Relaxed structures: AgSbTi2O6

In AgSbTi2O6, every Ti atom was replaced by V, Sn or Hf. Each began in the structure of AgSbTi2O6, and the atoms and the lattice relaxed within its symmetry.

AgSbHf2O6 (R3), held on the lattice of AgSbTi2O6, relaxed in PBE (VASP) (doubtful: the result may have an error that comes from the set-up or the analysis):
{"group": "R3", "cell": {"a": 5.209, "c": 17.48}, "sites": [["Ag", "3a", 0, 0, 0.6424], ["Hf", "3a", 0, 0, 0.1644], ["Hf", "3a", 0, 0, 0.8426], ["O", "9b", 0.0003, 0.3251, 0.7629], ["O", "9b", 0.0317, 0.6888, 0.8973], ["Sb", "3a", 0, 0, 0.3701]]}
